Magnetic moments of Hf6Co7Ga8Al8 (Fm-3m)

The starting structure is that of Ti6Co7Al16 (Fm-3m), with the Al on one of its sites replaced by Ga, and Ti replaced by Hf.

Method
VASP relaxed the atoms and the lattice in PBE, with PBE PAW potentials (Al, Co, Ga_d, Hf_pv), a 520 eV cutoff, Gaussian smearing of 0.1 eV and 4×4×4 k-points along the computed cell's own vectors. The spins are collinear and spin–orbit coupling is left out, so no moment has an orbital part. An atom's moment is the part within a sphere round it, so the atoms' moments needn't add up to the cell's.

Computing times, on virtual CPUs of a shared Intel Xeon server
Method | k-points | Work | Runs | Total CPU time
PBE (VASP) | 4×4×4 | 1 cell of 29 atoms, relaxed | 4 | 5.7 h
A total includes any relaxation, mostly from another method's geometry, and further runs for band edges, spin states, other properties or references, whose cells and meshes can differ.

The PBE formation energy is against the pure elements, each relaxed by the same method, and has no fitted corrections. In a test on known compounds, such values lay typically 0.05 eV per atom from measured enthalpies, and over 0.18 in one case of ten. It doesn't show whether the crystal is stable against other compounds.

Structure
The crystal is cubic (Fm-3m). Its 29-atom cell in JSON:
{"lattice_angstrom": [[0.0, 6.0007, 6.0007], [6.0007, 0.0, 6.0007], [6.0007, 6.0007, 0.0]], "species": ["Al", "Al", "Al", "Al", "Al", "Al", "Al", "Al", "Co", "Co", "Co", "Co", "Co", "Co", "Co", "Ga", "Ga", "Ga", "Ga", "Ga", "Ga", "Ga", "Ga", "Hf", "Hf", "Hf", "Hf", "Hf", "Hf"], "fractional": [[0.664, 0.664, 0.0081], [0.664, 0.0081, 0.664], [0.0081, 0.664, 0.664], [0.664, 0.664, 0.664], [0.336, 0.336, 0.9919], [0.336, 0.9919, 0.336], [0.9919, 0.336, 0.336], [0.336, 0.336, 0.336], [0.0, 0.0, 0.0], [0.0, 0.0, 0.5], [0.5, 0.0, 0.5], [0.0, 0.5, 0.5], [0.5, 0.5, 0.0], [0.0, 0.5, 0.0], [0.5, 0.0, 0.0], [0.8801, 0.8801, 0.3597], [0.8801, 0.3597, 0.8801], [0.3597, 0.8801, 0.8801], [0.8801, 0.8801, 0.8801], [0.1199, 0.1199, 0.6403], [0.1199, 0.6403, 0.1199], [0.6403, 0.1199, 0.1199], [0.1199, 0.1199, 0.1199], [0.6932, 0.6932, 0.3068], [0.3068, 0.6932, 0.3068], [0.6932, 0.3068, 0.3068], [0.3068, 0.3068, 0.6932], [0.6932, 0.3068, 0.6932], [0.3068, 0.6932, 0.6932]]}

Spin moments in μB, in the same order of atoms:
PBE: 0.00 0.00 0.00 0.00 0.00 0.00 0.00 0.00 0.00 0.00 0.00 0.00 0.00 0.00 0.00 0.00 0.00 0.00 0.00 0.00 0.00 0.00 0.00 0.00 0.00 0.00 0.00 0.00 0.00

Results
Property | Method and value
Net spin moment of the 29-atom cell | PBE gives 0.03 μB
Formation energy | PBE gives −0.437 eV/atom
Volume | PBE gives 14.90 Å³ per atom

In PBE the state given has no atom with a moment of 0.1 μB or more, and no gap or one of under 0.1 eV. Its spins started with sizes of 2.5 μB on Co. The crystal was first relaxed from a start with parallel spins, and two other patterns of signs were then tried at that geometry. Both ended with much the same moments as the first. An order that wasn't tried may lie lower. The relaxation kept the symmetry of the atoms and their starting spins. Any distortions of under 0.02 Å were then averaged out.